BaTi2HfO6 (P4/mmm)

BaTi2HfO6 was modelled from BaFe2HfO6 (P4/mmm; itself made from LaAlO3 by substitution) by replacing Fe by Ti.

Our DFT code relaxed the cell in PBE, with our DFT code's soft PAW datasets, plane waves to 420 eV, Gaussian smearing of 0.1 eV. A copy was also relaxed with the machine-learned potential PET-OMat-S.

Computing times, on virtual CPUs of a shared Intel Xeon (Granite Rapids) server
Method | k-points | One run
PBE (our DFT code) | 8×8×4 | 20 s on 1 CPU
SCAN (VASP) | 8×8×4 | not given
HSEsol (our DFT code) | 5×5×2 | 62 s on 4 CPUs
PET-OMat-S | n/a | under 1 s on 1 CPU
One run is the wall time to compute the 10-atom cell from scratch, at fixed geometry with those k-points, plus any analysis of its bands, orbitals and charges, which differs between methods.

A machine-learned potential finds that this structure, once disturbed, distorts and gains at least 239 meV per atom. The density of states is a broadened average over interpolated bands, and can be 20% or more from the value at the Fermi level itself.

The crystal is tetragonal (P4/mmm). Its primitive cell in POSCAR format:
BaTi2HfO6
1.0
3.951 0 0
0 3.951 0
0 0 7.7371
O Ti Ba Hf
6 2 1 1
Direct
0.5 0 0.7888
0 0.5 0.7888
0 0 0
0.5 0 0.2112
0 0.5 0.2112
0 0 0.5
0 0 0.7615
0 0 0.2385
0.5 0.5 0.5
0.5 0.5 0

Property | Method and value
Formation energy (eV/atom) | PBE gives −2.686
Volume per atom (Å³) | PBE gives 12.08, PET-OMat-S gives 12.20
Bulk modulus (GPa) | PBE gives 174, PET-OMat-S gives 166
Density of states at E_F (states/eV per atom) | PBE gives 0.48
Shear modulus (GPa) | PBE gives 59, PET-OMat-S gives 28
Debye temperature from elasticity (K) | PBE gives 425, PET-OMat-S gives 295

It has no band gap in PBE, and the states at the Fermi level are mainly Ti d and Hf d.

At 0 K, PET-OMat-S finds it unstable, with imaginary vibration at the zone centre (down to 137i cm⁻¹).